Relaxed structures: MgCd4SeTe4

In MgCd4SeTe4, every Mg atom was replaced by Be, Sn, Hg or Pb. Each began in the structure of MgCd4SeTe4, and the atoms and the lattice relaxed within its symmetry.

MgCd4SeTe4 (R3m), relaxed in r2SCAN50 (our DFT code):
{"group": "R3m", "cell": {"a": 4.528, "c": 55.482}, "sites": [["Cd", "3a", 0, 0, 0.1975], ["Cd", "3a", 0, 0, 0.4015], ["Cd", "3a", 0, 0, 0.8033], ["Cd", "3a", 0, 0, 0.9996], ["Mg", "3a", 0, 0, 0.5982], ["Se", "3a", 0, 0, 0.8509], ["Te", "3a", 0, 0, 0.0503], ["Te", "3a", 0, 0, 0.2484], ["Te", "3a", 0, 0, 0.4521], ["Te", "3a", 0, 0, 0.6483]]}

MgCd4SeTe4 (R3m), relaxed in rev-vdW-DF2 (CP2K):
{"group": "R3m", "cell": {"a": 4.607, "c": 56.253}, "sites": [["Cd", "3a", 0, 0, 0.1975], ["Cd", "3a", 0, 0, 0.4014], ["Cd", "3a", 0, 0, 0.8032], ["Cd", "3a", 0, 0, 0.9996], ["Mg", "3a", 0, 0, 0.5981], ["Se", "3a", 0, 0, 0.8509], ["Te", "3a", 0, 0, 0.0503], ["Te", "3a", 0, 0, 0.2483], ["Te", "3a", 0, 0, 0.4521], ["Te", "3a", 0, 0, 0.6484]]}

BeCd4SeTe4 (R3m), relaxed in r2SCAN (our DFT code):
{"group": "R3m", "cell": {"a": 4.445, "c": 55.054}, "sites": [["Be", "3a", 0, 0, 0.4012], ["Cd", "3a", 0, 0, 0.0038], ["Cd", "3a", 0, 0, 0.195], ["Cd", "3a", 0, 0, 0.5993], ["Cd", "3a", 0, 0, 0.7985], ["Se", "3a", 0, 0, 0.147], ["Te", "3a", 0, 0, 0.3571], ["Te", "3a", 0, 0, 0.5483], ["Te", "3a", 0, 0, 0.747], ["Te", "3a", 0, 0, 0.9528]]}

BeCd4SeTe4 (R3m), relaxed in PBEsol (our DFT code):
{"group": "R3m", "cell": {"a": 4.401, "c": 54.497}, "sites": [["Be", "3a", 0, 0, 0.4014], ["Cd", "3a", 0, 0, 0.0038], ["Cd", "3a", 0, 0, 0.195], ["Cd", "3a", 0, 0, 0.5994], ["Cd", "3a", 0, 0, 0.7984], ["Se", "3a", 0, 0, 0.1469], ["Te", "3a", 0, 0, 0.3571], ["Te", "3a", 0, 0, 0.5484], ["Te", "3a", 0, 0, 0.7468], ["Te", "3a", 0, 0, 0.9528]]}

BeCd4SeTe4 (R3m), relaxed in r2SCAN50 (our DFT code):
{"group": "R3m", "cell": {"a": 4.408, "c": 54.647}, "sites": [["Be", "3a", 0, 0, 0.5989], ["Cd", "3a", 0, 0, 0.2015], ["Cd", "3a", 0, 0, 0.4006], ["Cd", "3a", 0, 0, 0.805], ["Cd", "3a", 0, 0, 0.9962], ["Se", "3a", 0, 0, 0.8529], ["Te", "3a", 0, 0, 0.0472], ["Te", "3a", 0, 0, 0.253], ["Te", "3a", 0, 0, 0.4516], ["Te", "3a", 0, 0, 0.643]]}

SnCd4SeTe4 (R3m), unstable to distortion according to a learned potential, relaxed in r2SCAN (our DFT code):
{"group": "R3m", "cell": {"a": 4.566, "c": 59.325}, "sites": [["Cd", "3a", 0, 0, 0.1984], ["Cd", "3a", 0, 0, 0.5964], ["Cd", "3a", 0, 0, 0.8087], ["Cd", "3a", 0, 0, 0.9942], ["Se", "3a", 0, 0, 0.153], ["Sn", "3a", 0, 0, 0.4007], ["Te", "3a", 0, 0, 0.3447], ["Te", "3a", 0, 0, 0.5481], ["Te", "3a", 0, 0, 0.7598], ["Te", "3a", 0, 0, 0.946]]}

SnCd4SeTe4 (R3m), unstable to distortion according to a learned potential, relaxed in PBEsol (our DFT code):
{"group": "R3m", "cell": {"a": 4.522, "c": 58.636}, "sites": [["Cd", "3a", 0, 0, 0.1984], ["Cd", "3a", 0, 0, 0.5964], ["Cd", "3a", 0, 0, 0.8086], ["Cd", "3a", 0, 0, 0.9943], ["Se", "3a", 0, 0, 0.153], ["Sn", "3a", 0, 0, 0.4005], ["Te", "3a", 0, 0, 0.3449], ["Te", "3a", 0, 0, 0.5482], ["Te", "3a", 0, 0, 0.7597], ["Te", "3a", 0, 0, 0.9461]]}

SnCd4SeTe4 (R3m), unstable to distortion according to a learned potential, relaxed in r2SCAN50 (our DFT code):
{"group": "R3m", "cell": {"a": 4.524, "c": 59.113}, "sites": [["Cd", "3a", 0, 0, 0.1986], ["Cd", "3a", 0, 0, 0.5964], ["Cd", "3a", 0, 0, 0.8089], ["Cd", "3a", 0, 0, 0.9939], ["Se", "3a", 0, 0, 0.1532], ["Sn", "3a", 0, 0, 0.401], ["Te", "3a", 0, 0, 0.3442], ["Te", "3a", 0, 0, 0.548], ["Te", "3a", 0, 0, 0.7601], ["Te", "3a", 0, 0, 0.9457]]}

HgCd4SeTe4 (R3m), relaxed in r2SCAN (our DFT code):
{"group": "R3m", "cell": {"a": 4.583, "c": 56.017}, "sites": [["Cd", "3a", 0, 0, 0.1967], ["Cd", "3a", 0, 0, 0.4016], ["Cd", "3a", 0, 0, 0.8031], ["Cd", "3a", 0, 0, 0], ["Hg", "3a", 0, 0, 0.5986], ["Se", "3a", 0, 0, 0.8506], ["Te", "3a", 0, 0, 0.0506], ["Te", "3a", 0, 0, 0.2475], ["Te", "3a", 0, 0, 0.4522], ["Te", "3a", 0, 0, 0.6492]]}

HgCd4SeTe4 (R3m), relaxed in PBEsol (our DFT code):
{"group": "R3m", "cell": {"a": 4.539, "c": 55.458}, "sites": [["Cd", "3a", 0, 0, 0.197], ["Cd", "3a", 0, 0, 0.5984], ["Cd", "3a", 0, 0, 0.8034], ["Cd", "3a", 0, 0, 0.9999], ["Hg", "3a", 0, 0, 0.4014], ["Se", "3a", 0, 0, 0.1494], ["Te", "3a", 0, 0, 0.3508], ["Te", "3a", 0, 0, 0.5478], ["Te", "3a", 0, 0, 0.7525], ["Te", "3a", 0, 0, 0.9493]]}

HgCd4SeTe4 (R3m), relaxed in r2SCAN50 (our DFT code):
{"group": "R3m", "cell": {"a": 4.537, "c": 55.561}, "sites": [["Cd", "3a", 0, 0, 0.197], ["Cd", "3a", 0, 0, 0.4015], ["Cd", "3a", 0, 0, 0.8031], ["Cd", "3a", 0, 0, 0.9998], ["Hg", "3a", 0, 0, 0.5985], ["Se", "3a", 0, 0, 0.8507], ["Te", "3a", 0, 0, 0.0505], ["Te", "3a", 0, 0, 0.2478], ["Te", "3a", 0, 0, 0.4521], ["Te", "3a", 0, 0, 0.6489]]}

PbCd4SeTe4 (R3m), unstable to distortion according to a learned potential, relaxed in r2SCAN (our DFT code):
{"group": "R3m", "cell": {"a": 4.583, "c": 59.326}, "sites": [["Cd", "3a", 0, 0, 0.006], ["Cd", "3a", 0, 0, 0.191], ["Cd", "3a", 0, 0, 0.4037], ["Cd", "3a", 0, 0, 0.8014], ["Pb", "3a", 0, 0, 0.5995], ["Se", "3a", 0, 0, 0.8467], ["Te", "3a", 0, 0, 0.0542], ["Te", "3a", 0, 0, 0.2397], ["Te", "3a", 0, 0, 0.4519], ["Te", "3a", 0, 0, 0.6558]]}

PbCd4SeTe4 (R3m), unstable to distortion according to a learned potential, relaxed in PBEsol (our DFT code):
{"group": "R3m", "cell": {"a": 4.537, "c": 58.695}, "sites": [["Cd", "3a", 0, 0, 0.1986], ["Cd", "3a", 0, 0, 0.5964], ["Cd", "3a", 0, 0, 0.8089], ["Cd", "3a", 0, 0, 0.994], ["Pb", "3a", 0, 0, 0.4003], ["Se", "3a", 0, 0, 0.1532], ["Te", "3a", 0, 0, 0.3443], ["Te", "3a", 0, 0, 0.5482], ["Te", "3a", 0, 0, 0.7603], ["Te", "3a", 0, 0, 0.9459]]}

PbCd4SeTe4 (R3m), unstable to distortion according to a learned potential, relaxed in r2SCAN50 (our DFT code):
{"group": "R3m", "cell": {"a": 4.543, "c": 59.034}, "sites": [["Cd", "3a", 0, 0, 0.1988], ["Cd", "3a", 0, 0, 0.5963], ["Cd", "3a", 0, 0, 0.8091], ["Cd", "3a", 0, 0, 0.9937], ["Pb", "3a", 0, 0, 0.4007], ["Se", "3a", 0, 0, 0.1534], ["Te", "3a", 0, 0, 0.3439], ["Te", "3a", 0, 0, 0.5481], ["Te", "3a", 0, 0, 0.7604], ["Te", "3a", 0, 0, 0.9456]]}

PbCd4SeTe4 (R3m), unstable to distortion according to a learned potential, relaxed in rev-vdW-DF2 (CP2K):
{"group": "R3m", "cell": {"a": 4.618, "c": 59.928}, "sites": [["Cd", "3a", 0, 0, 0.1987], ["Cd", "3a", 0, 0, 0.5963], ["Cd", "3a", 0, 0, 0.809], ["Cd", "3a", 0, 0, 0.9939], ["Pb", "3a", 0, 0, 0.4003], ["Se", "3a", 0, 0, 0.1533], ["Te", "3a", 0, 0, 0.3442], ["Te", "3a", 0, 0, 0.5481], ["Te", "3a", 0, 0, 0.7606], ["Te", "3a", 0, 0, 0.9458]]}
